Relaxed structures: MgZrN2

Films of MgZrN2 were cut with (001) or (100) faces. Each has the bulk's composition, and bare surfaces. Indices refer to the conventional cell of the ordered crystal (Pnma). On the hexagonal axes of the simpler crystal in which Mg and Zr aren't told apart, (001) is of the type {11-20} and (100) is of the type {10-10}. The in-plane lattice was held at the bulk's, and all atoms relaxed.

MgZrN2 (Pnma), relaxed in HSE06:
{"group": "Pnma", "cell": {"a": 6.415, "b": 4.448, "c": 7.391}, "sites": [["Mg", "4c", 0.0786, 0.25, 0.8814], ["N", "4c", 0.08, 0.75, 0.3854], ["N", "4c", 0.0835, 0.75, 0.8689], ["Zr", "4c", 0.089, 0.25, 0.3691]]}

MgZrN2 (Pnma), relaxed in r2SCAN+D3(BJ)-ATM:
{"group": "Pnma", "cell": {"a": 6.409, "b": 4.46, "c": 7.376}, "sites": [["Mg", "4c", 0.0785, 0.25, 0.8808], ["N", "4c", 0.0809, 0.75, 0.3843], ["N", "4c", 0.0824, 0.75, 0.8702], ["Zr", "4c", 0.0896, 0.25, 0.3692]]}

The (001) surface of MgZrN2 (Pnma), 11.1 Å film, relaxed in HSE06:
24
Lattice="6.4162 0 0 0 4.4502 0 0 0 22.3197" pbc="T T F"
N 2.887 1.113 6.514
Zr 2.708 3.338 6.468
N 0.789 3.338 6.667
Mg 0.742 1.113 6.783
N 3.715 3.338 8.29
Mg 5.968 3.338 8.332
Zr 3.83 1.113 8.399
N 5.913 1.113 8.44
Zr 0.595 1.113 10.211
N 2.689 1.113 10.17
N 0.517 3.338 10.32
Mg 2.712 3.338 10.268
N 5.9 1.113 12
Mg 3.705 1.113 12.051
N 3.727 3.338 12.15
Zr 5.821 3.338 12.109
N 0.503 3.338 13.88
Zr 2.587 3.338 13.921
Mg 0.448 1.113 13.988
N 2.701 1.113 14.03
Mg 5.674 3.338 15.537
N 5.627 1.113 15.652
N 3.529 3.338 15.805
Zr 3.709 1.113 15.852

The (001) surface of MgZrN2 (Pnma), 11.1 Å film, relaxed in PBEsol:
24
Lattice="6.4039 0 0 0 4.4438 0 0 0 22.3197" pbc="T T F"
N 2.901 1.111 6.503
Zr 2.724 3.333 6.463
N 0.795 3.333 6.673
Mg 0.751 1.111 6.778
N 3.704 3.333 8.294
Mg 5.955 3.333 8.334
Zr 3.822 1.111 8.397
N 5.902 1.111 8.436
Zr 0.591 1.111 10.213
N 2.684 1.111 10.175
N 0.513 3.333 10.314
Mg 2.705 3.333 10.266
N 5.891 1.111 12.006
Mg 3.699 1.111 12.054
N 3.72 3.333 12.145
Zr 5.812 3.333 12.107
N 0.502 3.333 13.884
Zr 2.582 3.333 13.923
Mg 0.449 1.111 13.986
N 2.7 1.111 14.026
Mg 5.653 3.333 15.542
N 5.609 1.111 15.647
N 3.503 3.333 15.817
Zr 3.68 1.111 15.857

The (001) surface of MgZrN2 (Pnma), 11.1 Å film, relaxed in r2SCAN:
24
Lattice="6.426 0 0 0 4.4685 0 0 0 22.3197" pbc="T T F"
N 2.889 1.117 6.505
Zr 2.717 3.351 6.456
N 0.788 3.351 6.663
Mg 0.742 1.117 6.768
N 3.724 3.351 8.291
Mg 5.977 3.351 8.329
Zr 3.838 1.117 8.394
N 5.927 1.117 8.429
Zr 0.597 1.117 10.211
N 2.697 1.117 10.176
N 0.521 3.351 10.312
Mg 2.716 3.351 10.265
N 5.905 1.117 12.008
Mg 3.71 1.117 12.054
N 3.729 3.351 12.144
Zr 5.829 3.351 12.109
N 0.499 3.351 13.891
Zr 2.588 3.351 13.926
Mg 0.449 1.117 13.991
N 2.702 1.117 14.028
Mg 5.684 3.351 15.551
N 5.638 1.117 15.657
N 3.537 3.351 15.815
Zr 3.709 1.117 15.863

The (001) surface of MgZrN2 (Pnma), 11.1 Å film, relaxed in r2SCAN+D3(BJ)-ATM:
24
Lattice="6.409 0 0 0 4.4596 0 0 0 22.3197" pbc="T T F"
N 2.884 1.115 6.51
Zr 2.713 3.345 6.462
N 0.783 3.345 6.667
Mg 0.738 1.115 6.773
N 3.715 3.345 8.299
Mg 5.962 3.345 8.336
Zr 3.829 1.115 8.401
N 5.914 1.115 8.434
Zr 0.598 1.115 10.213
N 2.693 1.115 10.181
N 0.521 3.345 10.312
Mg 2.709 3.345 10.267
N 5.888 1.115 12.008
Mg 3.7 1.115 12.053
N 3.716 3.345 12.139
Zr 5.811 3.345 12.106
N 0.495 3.345 13.886
Zr 2.58 3.345 13.919
Mg 0.447 1.115 13.984
N 2.694 1.115 14.021
Mg 5.671 3.345 15.547
N 5.626 1.115 15.653
N 3.525 3.345 15.81
Zr 3.696 1.115 15.857

The (100) surface of MgZrN2 (Pnma), 9.6 Å film, relaxed in HSE06:
24
Lattice="4.4502 0 0 0 7.3926 0 0 0 20.5388" pbc="T T F"
N 1.113 6.446 6.361
Zr 3.338 6.339 6.475
N 1.113 2.686 6.762
Mg 3.338 2.765 6.838
N 3.338 0.65 7.561
Zr 1.113 0.879 7.568
Mg 1.113 4.568 7.566
N 3.338 4.718 7.648
N 1.113 0.932 9.69
Mg 3.338 0.838 9.751
N 1.113 4.578 9.806
Zr 3.338 4.704 9.779
N 3.338 2.815 10.733
Zr 1.113 2.689 10.759
N 3.338 6.46 10.849
Mg 1.113 6.554 10.788
N 1.113 2.675 12.891
Mg 3.338 2.825 12.973
Zr 3.338 6.514 12.971
N 1.113 6.743 12.978
Mg 1.113 4.628 13.701
N 3.338 4.707 13.777
Zr 1.113 1.054 14.064
N 3.338 0.947 14.178

The (100) surface of MgZrN2 (Pnma), 9.6 Å film, relaxed in PBEsol:
24
Lattice="4.4438 0 0 0 7.3884 0 0 0 20.5388" pbc="T T F"
N 1.111 6.445 6.357
Zr 3.333 6.334 6.471
N 1.111 2.687 6.768
Mg 3.333 2.76 6.842
N 3.333 0.648 7.567
Zr 1.111 0.868 7.571
Mg 1.111 4.574 7.575
N 3.333 4.715 7.655
Mg 3.333 0.841 9.748
N 1.111 0.926 9.689
N 1.111 4.579 9.805
Zr 3.333 4.7 9.784
N 3.333 2.809 10.734
Zr 1.111 2.688 10.754
Mg 1.111 6.547 10.791
N 3.333 6.463 10.85
N 1.111 2.673 12.883
Mg 3.333 2.814 12.964
Zr 3.333 6.521 12.968
N 1.111 6.74 12.972
Mg 1.111 4.628 13.696
N 3.333 4.702 13.771
Zr 1.111 1.054 14.068
N 3.333 0.943 14.182

The (100) surface of MgZrN2 (Pnma), 9.6 Å film, relaxed in r2SCAN:
24
Lattice="4.4685 0 0 0 7.3994 0 0 0 20.5388" pbc="T T F"
N 1.117 6.448 6.355
Zr 3.351 6.344 6.46
N 1.117 2.691 6.75
Mg 3.351 2.764 6.82
N 3.351 0.656 7.561
Zr 1.117 0.877 7.563
Mg 1.117 4.573 7.559
N 3.351 4.714 7.636
Mg 3.351 0.842 9.75
N 1.117 0.929 9.693
N 1.117 4.586 9.797
Zr 3.351 4.707 9.774
N 3.351 2.813 10.742
Zr 1.117 2.693 10.764
N 3.351 6.47 10.846
Mg 1.117 6.557 10.789
N 1.117 2.685 12.902
Mg 3.351 2.826 12.98
Zr 3.351 6.522 12.975
N 1.117 6.744 12.978
Mg 1.117 4.635 13.719
N 3.351 4.708 13.789
Zr 1.117 1.055 14.078
N 3.351 0.952 14.184

The (100) surface of MgZrN2 (Pnma), 9.6 Å film, relaxed in r2SCAN+D3(BJ)-ATM:
24
Lattice="4.4596 0 0 0 7.3758 0 0 0 20.5388" pbc="T T F"
N 1.115 6.423 6.356
Zr 3.345 6.32 6.461
N 1.115 2.681 6.751
Mg 3.345 2.752 6.822
N 3.345 0.651 7.567
Zr 1.115 0.87 7.569
Mg 1.115 4.557 7.566
N 3.345 4.695 7.64
N 1.115 0.924 9.695
Mg 3.345 0.84 9.75
N 1.115 4.573 9.796
Zr 3.345 4.692 9.774
N 3.345 2.802 10.743
Zr 1.115 2.683 10.765
Mg 1.115 6.536 10.789
N 3.345 6.452 10.844
N 1.115 2.681 12.899
Mg 3.345 2.819 12.973
Zr 3.345 6.505 12.97
N 1.115 6.725 12.972
Mg 1.115 4.624 13.716
N 3.345 4.695 13.788
Zr 1.115 1.056 14.078
N 3.345 0.953 14.183
